Relaxed structures: Al2PSb

A uniaxial stress strained Al2PSb along [0001]. Positive strain is tensile. Indices refer to the conventional cell of the ordered crystal (R3m). The atoms and the rest of the lattice relaxed, so that the only stress is the imposed one.

Al2PSb (R3m), -1% uniaxial strain along [0001], relaxed in PBE (ABINIT):
{"group": "R3m", "cell": {"a": 4.149, "c": 20.195}, "sites": [["Al", "3a", 0, 0, 0.5078], ["Al", "3a", 0, 0, 0.992], ["P", "3a", 0, 0, 0.8742], ["Sb", "3a", 0, 0, 0.3759]]}

Al2PSb (R3m), -2% uniaxial strain along [0001], relaxed in PBE (ABINIT):
{"group": "R3m", "cell": {"a": 4.159, "c": 19.991}, "sites": [["Al", "3a", 0, 0, 0.0077], ["Al", "3a", 0, 0, 0.4918], ["P", "3a", 0, 0, 0.1261], ["Sb", "3a", 0, 0, 0.6243]]}

Al2PSb (R3m), -3% uniaxial strain along [0001], relaxed in PBE (ABINIT):
{"group": "R3m", "cell": {"a": 4.168, "c": 19.787}, "sites": [["Al", "3a", 0, 0, 0.5086], ["Al", "3a", 0, 0, 0.9926], ["P", "3a", 0, 0, 0.8734], ["Sb", "3a", 0, 0, 0.3754]]}

Al2PSb (R3m), -3% uniaxial strain along [0001], other dimensions held, relaxed in PBE (ABINIT):
{"group": "R3m", "cell": {"a": 4.14, "c": 19.787}, "sites": [["Al", "3a", 0, 0, 0.5086], ["Al", "3a", 0, 0, 0.9923], ["P", "3a", 0, 0, 0.8734], ["Sb", "3a", 0, 0, 0.3757]]}
